Crystal record: AgCu5 (P4/mmm)

This crystal was modelled from AgAl5 (P4/mmm) by replacing Al by Cu.

How was it computed?
The geometry is from r2SCAN (our DFT code, 500 eV cutoff) under symmetry constraints. Values from the hybrid HSE06 (our DFT code) follow a separate relaxation.

Computing times, on virtual CPUs of a shared AMD EPYC server
Method | k-points | One run
r2SCAN (our DFT code) | 15×15×4 | 68 s on 1 CPU
SCAN+rVV10 (VASP) | 15×15×4 | not given
r2SCAN+SOC (our DFT code) | 15×15×4 | 64 s on 2 CPUs
HSE06 (our DFT code) | 12×12×3 | 30 s on 6 CPUs
One run is the wall time to compute the 6-atom cell from scratch, at fixed geometry with those k-points, plus any analysis of its bands, orbitals and charges, which differs between methods.

The plasma energy is the unscreened one, from the bands' slopes on the Fermi surface, which was sampled on a fine grid of its own, and not on the k-mesh. It is not the plasmon's energy, which is shifted by transitions between bands. Among metals that have been measured, Drude fits to optical data mostly come within 10% of such values for simple and noble metals. They are up to about 40% lower for transition metals and their compounds, and lower still for strongly correlated ones. The mean over directions is a root mean square. The resistivity is only the part that phonons cause in a perfect, ordered crystal, by the Boltzmann equation with harmonic phonons and no thermal expansion. In tests, half of 74 compounds measured 1.1 to 2 times r2SCAN's value, or 1.2 to 2.1 times PBEsol's, in part from their defects. A quarter measured more, carbides often several times as much, and a few about a third less than was computed. The mean over directions is the inverse of the mean conductivity, and is near a polycrystal's value. HSE06 tends to make a metal's bands too wide and its moments too large, so a GGA is often nearer to measurement.

What does the calculation predict?
Property | r2SCAN | HSE06
Formation energy (eV/atom) | 0.062 | 0.045
Volume per atom (Å³) | 12.46 | 13.00
Resistivity from phonons at 300 K (mean over directions), in μΩ cm | 2.2 | n/a
Drude plasma energy (mean over directions), in eV | 8.74 | n/a

It has no band gap in r2SCAN. It has none in HSE06 either.

What is known of its stability?
At 0 K, r2SCAN finds no imaginary vibration in a supercell of 300 atoms. In r2SCAN it is unstable against its elements.

Where are the atoms?
The crystal is tetragonal (P4/mmm). Its primitive cell in JSON:
{"lattice_angstrom": [[2.6557, 0.0, 0.0], [0.0, 2.6557, 0.0], [0.0, 0.0, 10.5982]], "species": ["Cu", "Cu", "Cu", "Cu", "Cu", "Ag"], "fractional": [[0.5, 0.5, 0.5], [0.0, 0.0, 0.3443], [0.0, 0.0, 0.6557], [0.5, 0.5, 0.1885], [0.5, 0.5, 0.8115], [0.0, 0.0, 0.0]]}